Crystal record: Sc5Al3N8 (P-6m2)

This crystal was modelled from Ga5Al3N8 (P3m1; itself made from GaN by substitution) by replacing Ga by Sc.

How was it computed?
Structure relaxed by r2SCAN in the program VASP. Relaxed separately: PBEsol (VASP) and the machine-learned potential MACE-MPA-0.

Computing times, on virtual CPUs of a shared Intel Xeon server
Method | k-points | One run
r2SCAN (VASP) | 9×9×1 | 4.3 min on 1 CPU
PBEsol (VASP) | 9×9×1 | 1.9 min on 1 CPU
r2SCAN+rVV10 (VASP) | 9×9×1 | 30 min on 1 CPU
MACE-MPA-0 | n/a | under 1 s on 1 CPU
One run is the wall time to compute the 16-atom cell from scratch, at fixed geometry with those k-points, plus any analysis of its bands, orbitals and charges, which differs between methods.

The cell's proportions changed by 34% as it relaxed.

Where are the atoms?
The crystal is hexagonal (P-6m2). Its primitive cell in extended XYZ format, in Å:
16
Lattice="3.5975 0 0 -1.7988 3.1155 0 0 0 17.4084" pbc="T T T"
N 1.799 1.039 4.08
N 0 2.077 1.99
N 1.799 1.039 8.547
N 0 2.077 6.17
N 1.799 1.039 12.784
N 0 2.077 10.637
N 1.799 1.039 17.022
N 0 2.077 14.932
Al 0 2.077 4.08
Al 1.799 1.039 10.639
Al 1.799 1.039 14.93
Sc 1.799 1.039 1.948
Sc 1.799 1.039 6.212
Sc 0 2.077 8.504
Sc 0 2.077 12.784
Sc 0 2.077 17.065

What does the calculation predict?
Property | Method and value
Band gap (eV) | r2SCAN gives 1.68, PBEsol gives 1.21
Formation energy (eV/atom) | r2SCAN gives −1.754, PBEsol gives −1.632, MACE-MPA-0 gives −1.561
Volume per atom (Å³) | r2SCAN gives 12.19, PBEsol gives 12.03, MACE-MPA-0 gives 12.20
Bulk modulus (GPa) | MACE-MPA-0 gives 170
Harmonic-mean electron mass (m_e) | r2SCAN gives 0.614, PBEsol gives 0.543

In r2SCAN the gap is indirect; the valence edge is mainly N p; the conduction edge is mainly Sc d.

What is known of its stability?
At 0 K, MACE-MPA-0 finds no imaginary vibration in a supercell of 64 atoms.